Relaxed structures: CV2

Films of CV2 with (010) faces were cut to different thicknesses. Each has the bulk's composition, and bare surfaces. The in-plane lattice was held at the bulk's, and all atoms relaxed.

CV2 (Pbcn), relaxed in PBEsol (Quantum ESPRESSO):
{"group": "Pbcn", "cell": {"a": 4.506, "b": 5.673, "c": 4.98}, "sites": [["C", "4c", 0, 0.3731, 0.75], ["V", "8d", 0.2455, 0.1182, 0.5766]]}

The (010) surface of CV2 (Pbcn), 5.7 Å film, relaxed in PBEsol (Quantum ESPRESSO):
12
Lattice="4.9799 0 0 0 4.5055 0 0 0 17.2887" pbc="T T F"
V 0.31 1.146 6.643
C 3.735 2.253 6.582
V 2.179 3.359 6.643
V 2.836 1.024 7.866
C 1.245 2.253 7.924
V 4.634 3.482 7.866
C 3.735 0 9.365
V 0.346 1.229 9.423
V 2.144 3.276 9.423
V 2.8 1.107 10.646
V 4.669 3.399 10.646
C 1.245 0 10.707

The (010) surface of CV2 (Pbcn), 8.5 Å film, relaxed in PBEsol (Quantum ESPRESSO):
18
Lattice="4.9799 0 0 0 4.5055 0 0 0 20.1324" pbc="T T F"
V 0.322 1.15 6.649
C 3.735 2.253 6.583
V 2.168 3.355 6.649
V 2.833 1.041 7.865
C 1.245 2.253 7.95
V 4.637 3.464 7.865
C 3.735 0 9.356
V 0.379 1.148 9.399
V 2.111 3.357 9.399
V 2.869 1.148 10.733
V 4.601 3.357 10.733
C 1.245 0 10.777
C 3.735 2.253 12.183
V 0.343 1.041 12.268
V 2.147 3.464 12.268
V 2.811 1.15 13.484
C 1.245 2.253 13.549
V 4.658 3.355 13.484

The (010) surface of CV2 (Pbcn), 11.4 Å film, relaxed in PBEsol (Quantum ESPRESSO):
24
Lattice="4.9799 0 0 0 4.5055 0 0 0 22.9761" pbc="T T F"
V 0.333 1.166 6.644
C 3.735 2.253 6.586
V 2.157 3.339 6.644
V 2.834 1.041 7.864
V 4.636 3.464 7.864
C 1.245 2.253 7.958
C 3.735 0 9.354
V 0.377 1.149 9.402
V 2.113 3.357 9.402
V 2.873 1.146 10.736
V 4.597 3.359 10.736
C 1.245 0 10.789
V 0.383 1.106 12.24
C 3.735 2.253 12.187
V 2.107 3.399 12.24
V 2.867 1.104 13.575
C 1.245 2.253 13.622
V 4.603 3.402 13.575
C 3.735 0 15.018
V 0.344 1.211 15.112
V 2.146 3.294 15.112
V 2.823 1.087 16.332
V 4.646 3.419 16.332
C 1.245 0 16.39
